SbI3Cl3F5 (P1)

This crystal was built from SbI3Cl8 (P-1) by replacing 62.5% of the Cl by F in an ordered pattern.

How was it computed?
GPAW relaxed the cell in PBE+D3(BJ), with GPAW's PBE PAW data sets, plane waves to 600 eV, Gaussian smearing of 0.02 eV, D3(BJ) dispersion. That geometry also served for the hybrid PBE0 (VASP).

Computing times, on virtual CPUs of a shared server
Method | k-points | One run
PBE+D3(BJ) (GPAW) | 4×4×3 | 3.4 min on 4 CPUs
r2SCAN+rVV10 (VASP) | 4×4×3 | not given
PBE0 (VASP) | 2×2×2 | not given
One run is the wall time to compute the 12-atom cell from scratch, at fixed geometry with those k-points, plus any analysis of its bands, orbitals and charges, which differs between methods.

An atom moved by 0.9 Å as the cell relaxed, so its bonds may not be those that it was built with. The cell's proportions changed by 27% as it relaxed. Spin-orbit coupling is left out of the properties listed below, though the crystal holds I. The formation energy's elemental references include the I2 molecule.

Where are the atoms?
The crystal is triclinic (P1). Its primitive cell in extended XYZ format, in Å:
12
Lattice="6.3277 0.3435 0.0523 -0.6648 6.2245 -0.068 -0.648 -0.361 8.1765" pbc="T T T"
Cl 3.988 1.68 4.525
Cl 0.877 4.6 3.444
Cl 0.293 2.619 6.106
F 2.611 4.791 0.259
F 2.572 1.329 7.995
F 4.421 4.721 4.82
F 0.457 1.547 3.188
F 4.8 3.556 2.339
Sb 5.616 3.308 4.048
I -0.626 6.179 -0.059
I 3.087 4.536 6.819
I 1.985 1.668 1.359

What is known of its stability?
At 0 K, the machine-learned potential SevenNet-0+D3(BJ) finds no imaginary vibration in a supercell of 48 atoms.

What does the calculation predict?
Property | PBE+D3(BJ) | PBE0
Band gap (eV) | 1.42 | 3.42
Formation energy (eV/atom) | −1.244 | n/a
Volume per atom (Å³) | 27.00 | n/a

In PBE+D3(BJ) the gap is indirect; the valence edge is mainly I p; the conduction edge is mainly Sb s, Cl p and F p. Local-orbital LDA in the program SIESTA has no result, as its relaxation didn't settle in 14 steps.